Monoclinic SnPb5S3TeSe2 from first principles

SnPb5S3TeSe2 was modelled from SnGe5S3Te3 (Cm; itself made from GeTe by substitution) by replacing Ge by Pb, then replacing 66.7% of the Te by Se in an ordered pattern.

Structure relaxed by r2SCAN in the program VASP. Also run on that structure: the hybrid HSE06 (VASP). Relaxed separately: PBEsol (VASP).

Computing times, on virtual CPUs of a shared Intel Xeon server
Method | k-points | One run
r2SCAN (VASP) | 6×4×6 | 4.3 min on 8 CPUs
PBEsol (VASP) | 6×4×6 | 2.7 min on 6 CPUs
HSE06 (VASP) | 3×2×3 | 4.1 min on 16 CPUs
One run is the wall time to compute the 12-atom cell from scratch, at fixed geometry with those k-points, plus any analysis of its bands, orbitals and charges, which differs between methods.

Spin-orbit coupling is left out of the properties listed below, though the crystal holds Pb and Te. The formation energy's elemental references include the S8 molecule. Optical values are for the mean permittivity over polarisations, from direct transitions, broadened by 0.1 eV or more, and lack excitons, local fields and phonons. They have a k-mesh of their own (8×6×8), which can leave them a few per cent off. For HSE06 they come from the transitions of r2SCAN, all moved by the difference between the direct gaps, which can jump by a few tenths of an eV where that gap changes its k-point or its bands. The onset of absorption is not the band gap. In tests on known crystals, it was typically 23% too low in PBEsol and 8% too low in r2SCAN, but 9% too high with the hybrid HSE06.

Property | r2SCAN | HSE06 | PBEsol
Band gap (eV) | 0.68 | 0.84 | 0.10
Formation energy (eV/atom) | −0.580 | n/a | −0.479
Volume per atom (Å³) | 28.87 | n/a | 27.41
Onset of strong absorption (10 per μm), in eV | 1.57 | 1.69 | 1.11
Reflectance at 589 nm (%) | 49.1 | 46.6 | 58.7
Refractive index at 589 nm | 5.30 | 5.06 | 5.65

In r2SCAN the gap is direct.

At 0 K, the machine-learned potential PET-OMat-S finds it unstable, with imaginary vibration at the zone centre (down to 39i cm⁻¹).

Monoclinic, Cm (No. 8), with a = 22.509 Å, b = 4.314 Å, c = 7.550 Å, β = 109.1°
S 2a (0.9155, 0, 0.258), 2a (0.5924, 0, 0.274), 2a (0.7551, 0, 0.777)
Pb 2a (0.0079, 0, 0.020), 2a (0.6642, 0, 0.984), 2a (0.4942, 0, 0.467), 2a (0.8320, 0, 0.472), 2a (0.1659, 0, 0.495)
Sn 2a (0.3236, 0, 0.983)
Se 2a (0.2482, 0, 0.251), 2a (0.0816, 0, 0.754)
Te 2a (0.4194, 0, 0.766)